Crystal record: Cd5SnS5Se (P3m1)

This crystal was built from Pb5SnS5Se (P3m1; itself made from PbS by substitution) by replacing Pb by Cd.

Method
We optimised the atoms and lattice with plane-wave PBEsol in VASP, keeping the symmetry. For comparison we relaxed it with the machine-learned potential MACE-MPA-0.

Computing times, on virtual CPUs of a shared AMD EPYC server
Method | k-points | One run
PBEsol (VASP) | 8×8×2 | not given
r2SCAN (GPAW) | 8×8×2 | 13 min on 8 CPUs
HLE17 (VASP) | 8×8×2 | not given
HSE06 (VASP) | 4×4×1 | not given
HSE12 (VASP) | 4×4×1 | not given
MACE-MPA-0 | n/a | under 1 s on 1 CPU
One run is the wall time to compute the 12-atom cell from scratch, at fixed geometry with those k-points, plus any analysis of its bands, orbitals and charges, which differs between methods.

The formation energy's elemental references include the S8 molecule.

Structure
data_Cd5SnS5Se
_symmetry_space_group_name_H-M 'P3m1'
_symmetry_Int_Tables_number 156
_cell_length_a 3.887
_cell_length_b 3.887
_cell_length_c 19.056
_cell_angle_alpha 90
_cell_angle_beta 90
_cell_angle_gamma 120
loop_
_atom_site_label
_atom_site_fract_x
_atom_site_fract_y
_atom_site_fract_z
S1 0 0 0.2572
S2 0.3333 0.6667 0.4198
S3 0.6667 0.3333 0.5821
S4 0 0 0.7445
S5 0.3333 0.6667 0.9049
Se1 0.6667 0.3333 0.0901
Sn1 0 0 0.9943
Cd1 0.3333 0.6667 0.1803
Cd2 0.6667 0.3333 0.3412
Cd3 0 0 0.5014
Cd4 0.3333 0.6667 0.6618
Cd5 0.6667 0.3333 0.8225

Sn has 3 S at 2.82 and 3 Se at 2.89 Å.

Stability
At 0 K, MACE-MPA-0 finds no imaginary vibration in a supercell of 48 atoms.

Properties
Formation energy (eV/atom): PBEsol gives −0.514, MACE-MPA-0 gives −0.486
Volume per atom (Å³): PBEsol gives 20.78, MACE-MPA-0 gives 21.91
Bulk modulus (GPa): MACE-MPA-0 gives 66

It has no band gap in PBEsol.